Computed properties of In8P6AsSb (Cm)

The starting structure is that of InP (F-43m), with 1/8 of the P replaced by As and 1/8 of the P replaced by Sb in one ordered arrangement.

How was it computed?
We optimised the atoms and lattice with plane-wave PBE in VASP, keeping the symmetry. For comparison we relaxed it with the machine-learned potential PET-MAD-S 1.6.

Computing times, on virtual CPUs of a shared server
Method | k-points | One run
PBE (VASP) | 6×3×6 | 4.7 min on 6 CPUs
PET-MAD-S 1.6 | n/a | under 1 s on 1 CPU
One run is the wall time to compute the 16-atom cell from scratch, at fixed geometry with those k-points, plus any analysis of its bands, orbitals and charges, which differs between methods.

The formation energy's elemental references include orthorhombic P.

Where are the atoms?
data_In8P6AsSb
_symmetry_space_group_name_H-M 'Cm'
_symmetry_Int_Tables_number 8
_cell_length_a 28.154
_cell_length_b 4.291
_cell_length_c 7.439
_cell_angle_alpha 90
_cell_angle_beta 95.08
_cell_angle_gamma 90
loop_
_atom_site_label
_atom_site_fract_x
_atom_site_fract_y
_atom_site_fract_z
P1 0.4039 0 0.4634
P2 0.7837 0 0.5954
P3 0.16 0 0.7136
P4 0.903 0 0.9716
P5 0.2801 0 0.0917
P6 0.0297 0 0.3472
As1 0.6578 0 0.2238
In1 0.9948 0 0.0188
In2 0.3721 0 0.1232
In3 0.753 0 0.2551
In4 0.123 0 0.3792
In5 0.4959 0 0.482
In6 0.8762 0 0.6258
In7 0.2524 0 0.7459
In8 0.6323 0 0.8709
Sb1 0.532 0 0.8425

What is known of its stability?
At 0 K, PET-MAD-S 1.6 finds no imaginary vibration in a supercell of 32 atoms.

What does the calculation predict?
Method | Formation energy (eV/atom) | Volume per atom (Å³) | Bulk modulus (GPa)
PBE | −0.197 | 27.97 | n/a
PET-MAD-S 1.6 | −0.337 | 27.07 | 60

It has no band gap in PBE.